Relaxed structures: Nb4P5

Biaxial strain was applied to Nb4P5 in the (001) plane. Positive strain is tensile. The atoms and the rest of the lattice relaxed, so that the only stress is the imposed one.

Nb4P5 (I4/m), relaxed in GAM (VASP):
{"group": "I4/m", "cell": {"a": 7.704, "c": 4.823}, "sites": [["Nb", "8h", 0.0731, 0.3153, 0], ["P", "2a", 0, 0, 0], ["P", "8h", 0.0936, 0.2604, 0.5]]}

Nb4P5 (I4/m), -1% biaxial strain in the (001) plane, relaxed in r2SCAN (VASP):
{"group": "I4/m", "cell": {"a": 7.788, "c": 4.994}, "sites": [["Nb", "8h", 0.0867, 0.3046, 0], ["P", "2a", 0, 0, 0], ["P", "8h", 0.0924, 0.2764, 0.5]]}

Nb4P5 (I4/m), -1% biaxial strain in the (001) plane, relaxed in PBEsol (VASP):
{"group": "I4/m", "cell": {"a": 7.69, "c": 4.935}, "sites": [["Nb", "8h", 0.0841, 0.3075, 0], ["P", "2a", 0, 0, 0], ["P", "8h", 0.0925, 0.2683, 0.5]]}

Nb4P5 (I4/m), -1% biaxial strain in the (001) plane, relaxed in GAM (VASP):
{"group": "I4/m", "cell": {"a": 7.629, "c": 4.83}, "sites": [["Nb", "8h", 0.0742, 0.3146, 0], ["P", "2a", 0, 0, 0], ["P", "8h", 0.0937, 0.2578, 0.5]]}

Nb4P5 (I4/m), -0.5% biaxial strain in the (001) plane, relaxed in r2SCAN (VASP):
{"group": "I4/m", "cell": {"a": 7.827, "c": 4.989}, "sites": [["Nb", "8h", 0.0863, 0.3046, 0], ["P", "2a", 0, 0, 0], ["P", "8h", 0.0925, 0.2775, 0.5]]}

Nb4P5 (I4/m), -0.5% biaxial strain in the (001) plane, relaxed in PBEsol (VASP):
{"group": "I4/m", "cell": {"a": 7.729, "c": 4.93}, "sites": [["Nb", "8h", 0.0839, 0.3076, 0], ["P", "2a", 0, 0, 0], ["P", "8h", 0.0927, 0.2696, 0.5]]}

Nb4P5 (I4/m), -0.5% biaxial strain in the (001) plane, relaxed in GAM (VASP):
{"group": "I4/m", "cell": {"a": 7.668, "c": 4.826}, "sites": [["Nb", "8h", 0.0737, 0.3149, 0], ["P", "2a", 0, 0, 0], ["P", "8h", 0.0937, 0.2592, 0.5]]}

Nb4P5 (I4/m), +0.5% biaxial strain in the (001) plane, relaxed in r2SCAN (VASP):
{"group": "I4/m", "cell": {"a": 7.906, "c": 4.978}, "sites": [["Nb", "8h", 0.0853, 0.3048, 0], ["P", "2a", 0, 0, 0], ["P", "8h", 0.0927, 0.2797, 0.5]]}

Nb4P5 (I4/m), +0.5% biaxial strain in the (001) plane, relaxed in PBEsol (VASP):
{"group": "I4/m", "cell": {"a": 7.807, "c": 4.921}, "sites": [["Nb", "8h", 0.0833, 0.3076, 0], ["P", "2a", 0, 0, 0], ["P", "8h", 0.0929, 0.272, 0.5]]}

Nb4P5 (I4/m), +0.5% biaxial strain in the (001) plane, relaxed in GAM (VASP):
{"group": "I4/m", "cell": {"a": 7.745, "c": 4.819}, "sites": [["Nb", "8h", 0.0723, 0.3157, 0], ["P", "2a", 0, 0, 0], ["P", "8h", 0.0934, 0.2618, 0.5]]}

Nb4P5 (I4/m), +1% biaxial strain in the (001) plane, relaxed in r2SCAN (VASP):
{"group": "I4/m", "cell": {"a": 7.945, "c": 4.974}, "sites": [["Nb", "8h", 0.0845, 0.3049, 0], ["P", "2a", 0, 0, 0], ["P", "8h", 0.0928, 0.2807, 0.5]]}

Nb4P5 (I4/m), +1% biaxial strain in the (001) plane, relaxed in PBEsol (VASP):
{"group": "I4/m", "cell": {"a": 7.846, "c": 4.917}, "sites": [["Nb", "8h", 0.083, 0.3077, 0], ["P", "2a", 0, 0, 0], ["P", "8h", 0.0931, 0.2731, 0.5]]}

Nb4P5 (I4/m), +1% biaxial strain in the (001) plane, relaxed in GAM (VASP):
{"group": "I4/m", "cell": {"a": 7.783, "c": 4.815}, "sites": [["Nb", "8h", 0.0715, 0.3162, 0], ["P", "2a", 0, 0, 0], ["P", "8h", 0.0931, 0.2631, 0.5]]}

Nb4P5 (I4/m), +1% biaxial strain in the (001) plane, other dimensions held, relaxed in r2SCAN (VASP):
{"group": "I4/m", "cell": {"a": 7.945, "c": 4.983}, "sites": [["Nb", "8h", 0.0848, 0.3048, 0], ["P", "2a", 0, 0, 0], ["P", "8h", 0.0928, 0.2809, 0.5]]}

Nb4P5 (I4/m), +1% biaxial strain in the (001) plane, other dimensions held, relaxed in PBEsol (VASP):
{"group": "I4/m", "cell": {"a": 7.846, "c": 4.925}, "sites": [["Nb", "8h", 0.0832, 0.3076, 0], ["P", "2a", 0, 0, 0], ["P", "8h", 0.0931, 0.2733, 0.5]]}

Nb4P5 (I4/m), +1% biaxial strain in the (001) plane, other dimensions held, relaxed in GAM (VASP):
{"group": "I4/m", "cell": {"a": 7.783, "c": 4.823}, "sites": [["Nb", "8h", 0.0716, 0.3161, 0], ["P", "2a", 0, 0, 0], ["P", "8h", 0.0931, 0.2633, 0.5]]}
